Relaxed structures: Pb3SiGe4

A uniaxial stress strained Pb3SiGe4 along [1-100]. Positive strain is tensile. Indices refer to the conventional cell of the ordered crystal (P3m1). The atoms and the rest of the lattice relaxed, so that the only stress is the imposed one.

Pb3SiGe4 (P3m1), -0.75% uniaxial strain along [1-100], relaxed in PBEsol (Quantum ESPRESSO):
{"group": "Cm", "cell": {"a": 7.421, "b": 4.326, "c": 14.244, "beta": 90.01}, "sites": [["Ge", "2a", 0.1677, 0.5, 0.3539], ["Ge", "2a", 0.1681, 0.5, 0.1794], ["Ge", "2a", 0.3335, 0, 0.4035], ["Ge", "2a", 0.3336, 0, 0.5749], ["Pb", "2a", 0.333, 0, 0.8999], ["Pb", "2a", 0.3334, 0, 0.1079], ["Pb", "2a", 0.4989, 0.5, 0.646], ["Si", "2a", 0.4983, 0.5, 0.8344]]}

Pb3SiGe4 (P3m1), +0.75% uniaxial strain along [1-100], relaxed in PBEsol (Quantum ESPRESSO):
{"group": "Cm", "cell": {"a": 7.533, "b": 4.307, "c": 14.197, "beta": 90.02}, "sites": [["Ge", "2a", 0.1669, 0.5, 0.4031], ["Ge", "2a", 0.167, 0.5, 0.5753], ["Ge", "2a", 0.3343, 0, 0.3543], ["Ge", "2a", 0.3347, 0, 0.179], ["Pb", "2a", 0.1663, 0.5, 0.8996], ["Pb", "2a", 0.1667, 0.5, 0.1084], ["Pb", "2a", 0.499, 0.5, 0.6456], ["Si", "2a", 0.4984, 0.5, 0.8348]]}

Pb3SiGe4 (P3m1), +1.5% uniaxial strain along [1-100], relaxed in PBEsol (Quantum ESPRESSO):
{"group": "Cm", "cell": {"a": 7.589, "b": 4.298, "c": 14.173, "beta": 90.03}, "sites": [["Ge", "2a", 0.1672, 0.5, 0.4028], ["Ge", "2a", 0.1673, 0.5, 0.5754], ["Ge", "2a", 0.3352, 0, 0.3545], ["Ge", "2a", 0.336, 0, 0.1789], ["Pb", "2a", 0.166, 0.5, 0.8994], ["Pb", "2a", 0.1667, 0.5, 0.1086], ["Pb", "2a", 0.4981, 0.5, 0.6454], ["Si", "2a", 0.4969, 0.5, 0.835]]}

Pb3SiGe4 (P3m1), +1.5% uniaxial strain along [1-100], other dimensions held, relaxed in PBEsol (Quantum ESPRESSO):
{"group": "Cm", "cell": {"a": 7.589, "b": 4.317, "c": 14.221, "beta": 90.0}, "sites": [["Ge", "2a", 0.1671, 0.5, 0.4246], ["Ge", "2a", 0.1671, 0.5, 0.597], ["Ge", "2a", 0.3348, 0, 0.6456], ["Ge", "2a", 0.3355, 0, 0.8211], ["Pb", "2a", 0.1661, 0.5, 0.1006], ["Pb", "2a", 0.1668, 0.5, 0.8914], ["Pb", "2a", 0.4984, 0.5, 0.3546], ["Si", "2a", 0.4976, 0.5, 0.1651]]}
